Relaxed structures: In2PSb

In In2PSb, every In atom was replaced by Al or Ga. Each began in the structure of In2PSb, and the atoms and the lattice relaxed within its symmetry.

In2PSb (R-3m), relaxed in LDA (VASP):
{"group": "R-3m", "cell": {"a": 3.916, "c": 21.034}, "sites": [["In", "6c", 0, 0, 0.2379], ["P", "3b", 0, 0, 0.5], ["Sb", "3a", 0, 0, 0]]}

In2PSb (R-3m), relaxed in r2SCAN (our DFT code):
{"group": "R-3m", "cell": {"a": 3.986, "c": 21.257}, "sites": [["In", "6c", 0, 0, 0.2381], ["P", "3b", 0, 0, 0.5], ["Sb", "3a", 0, 0, 0]]}

Al2PSb (R-3m), relaxed in LDA (VASP):
{"group": "R-3m", "cell": {"a": 3.657, "c": 19.746}, "sites": [["Al", "6c", 0, 0, 0.236], ["P", "3b", 0, 0, 0.5], ["Sb", "3a", 0, 0, 0]]}

Ga2PSb (R-3m), relaxed in PBEsol (our DFT code):
{"group": "R-3m", "cell": {"a": 3.673, "c": 20.217}, "sites": [["Ga", "6c", 0, 0, 0.2345], ["P", "3b", 0, 0, 0.5], ["Sb", "3a", 0, 0, 0]]}

Ga2PSb (R-3m), relaxed in LDA (VASP):
{"group": "R-3m", "cell": {"a": 3.653, "c": 20.001}, "sites": [["Ga", "6c", 0, 0, 0.2348], ["P", "3b", 0, 0, 0.5], ["Sb", "3a", 0, 0, 0]]}

Ga2PSb (R-3m), relaxed in r2SCAN (our DFT code):
{"group": "R-3m", "cell": {"a": 3.712, "c": 20.19}, "sites": [["Ga", "6c", 0, 0, 0.2349], ["P", "3b", 0, 0, 0.5], ["Sb", "3a", 0, 0, 0]]}

Ga2PSb (R-3m), held on the lattice of In2PSb, relaxed in PBEsol (our DFT code):
{"group": "R-3m", "cell": {"a": 3.937, "c": 21.269}, "sites": [["Ga", "6c", 0, 0, 0.2314], ["P", "3b", 0, 0, 0.5], ["Sb", "3a", 0, 0, 0]]}

Ga2PSb (R-3m), held on the lattice of In2PSb, relaxed in LDA (VASP):
{"group": "R-3m", "cell": {"a": 3.916, "c": 21.034}, "sites": [["Ga", "6c", 0, 0, 0.2319], ["P", "3b", 0, 0, 0.5], ["Sb", "3a", 0, 0, 0]]}

Ga2PSb (R-3m), held on the lattice of In2PSb, relaxed in r2SCAN (our DFT code):
{"group": "R-3m", "cell": {"a": 3.986, "c": 21.256}, "sites": [["Ga", "6c", 0, 0, 0.232], ["P", "3b", 0, 0, 0.5], ["Sb", "3a", 0, 0, 0]]}
